Relaxed structures: Fe2Mn3Pt

Biaxial strain was applied to Fe2Mn3Pt in the (0001) plane. Positive strain is tensile. Indices refer to the conventional cell of the ordered crystal (P-3m1). On the cubic axes of the simpler crystal in which Fe and Pt aren't told apart, (0001) is of the type {111}. The atoms and the rest of the lattice relaxed, so that the only stress is the imposed one.

Fe2Mn3Pt (P-3m1), spin-polarized, relaxed in PBEsol (GPAW):
{"group": "P-3m1", "cell": {"a": 4.075, "c": 5.041}, "sites": [["Fe", "2d", "1/3", "2/3", 0.1698], ["Mn", "1a", 0, 0, 0], ["Mn", "2d", "1/3", "2/3", 0.6902], ["Pt", "1b", 0, 0, 0.5]]}

Fe2Mn3Pt (P-3m1), -1.2% biaxial strain in the (0001) plane, spin-polarized, relaxed in PBEsol (GPAW):
{"group": "P-3m1", "cell": {"a": 4.026, "c": 5.08}, "sites": [["Fe", "2d", "1/3", "2/3", 0.1693], ["Mn", "1a", 0, 0, 0], ["Mn", "2d", "1/3", "2/3", 0.6918], ["Pt", "1b", 0, 0, 0.5]]}

Fe2Mn3Pt (P-3m1), -2.4% biaxial strain in the (0001) plane, spin-polarized, relaxed in PBEsol (GPAW):
{"group": "P-3m1", "cell": {"a": 3.977, "c": 5.126}, "sites": [["Fe", "2d", "1/3", "2/3", 0.1687], ["Mn", "1a", 0, 0, 0], ["Mn", "2d", "1/3", "2/3", 0.6937], ["Pt", "1b", 0, 0, 0.5]]}

Fe2Mn3Pt (P-3m1), -3.6% biaxial strain in the (0001) plane, spin-polarized, relaxed in PBEsol (GPAW):
{"group": "P-3m1", "cell": {"a": 3.928, "c": 5.182}, "sites": [["Fe", "2d", "1/3", "2/3", 0.1679], ["Mn", "1a", 0, 0, 0], ["Mn", "2d", "1/3", "2/3", 0.6958], ["Pt", "1b", 0, 0, 0.5]]}

Fe2Mn3Pt (P-3m1), -3.6% biaxial strain in the (0001) plane, other dimensions held, spin-polarized, relaxed in PBEsol (GPAW):
{"group": "P-3m1", "cell": {"a": 3.928, "c": 5.041}, "sites": [["Fe", "2d", "1/3", "2/3", 0.1696], ["Mn", "1a", 0, 0, 0], ["Mn", "2d", "1/3", "2/3", 0.6938], ["Pt", "1b", 0, 0, 0.5]]}
